Relaxed structures: LuSi2NbO8

In LuSi2NbO8, a fraction x of the Nb atoms was replaced by Ta. Every composition used one cell of 24 atoms with 2 of these sites, and the atoms and the lattice relaxed.

Lu2Si4TaNbO16 (P-4m2), relaxed in PBEsol (VASP):
{"group": "P-4m2", "cell": {"a": 6.591, "c": 5.927}, "sites": [["Lu", "2g", 0, 0.5, 0.2494], ["Nb", "1a", 0, 0, 0], ["O", "4j", 0, 0.1775, 0.309], ["O", "4j", 0, 0.3062, 0.9235], ["O", "4k", 0.1939, 0.5, 0.5764], ["O", "4k", 0.3227, 0.5, 0.1914], ["Si", "1b", 0.5, 0.5, 0], ["Si", "1d", 0, 0, 0.5], ["Si", "2g", 0, 0.5, 0.7497], ["Ta", "1c", 0.5, 0.5, 0.5]]}

LuSi2TaO8 (I-4m2), relaxed in PBEsol (VASP):
{"group": "I-4m2", "cell": {"a": 6.59, "c": 5.927}, "sites": [["Lu", "2a", 0, 0, 0], ["O", "8i", 0, 0.1939, 0.6734], ["O", "8i", 0, 0.3226, 0.0586], ["Si", "2b", 0, 0, 0.5], ["Si", "2c", 0, 0.5, 0.25], ["Ta", "2d", 0, 0.5, 0.75]]}
